Relaxed structures: In2Ge2O7

In In2Ge2O7, every O atom was replaced by S or Te. Each began in the structure of In2Ge2O7, and the atoms and the lattice relaxed within its symmetry.

In2Ge2S7 (Fd-3m), unstable to distortion according to a learned potential, relaxed in TM (VASP):
{"group": "Fd-3m", "origin": 2, "cell": {"a": 12.128}, "sites": [["Ge", "16d", 0, 0, 0.5], ["In", "16c", 0, 0, 0], ["S", "8a", 0.125, 0.125, 0.125], ["S", "48f", 0.0846, 0.375, 0.875]]}

In2Ge2Te7 (Fd-3m), unstable to distortion according to a learned potential, relaxed in TM (VASP):
{"group": "Fd-3m", "origin": 2, "cell": {"a": 13.934}, "sites": [["Ge", "16d", 0, 0, 0.5], ["In", "16c", 0, 0, 0], ["Te", "8a", 0.125, 0.125, 0.125], ["Te", "48f", 0.0898, 0.375, 0.875]]}
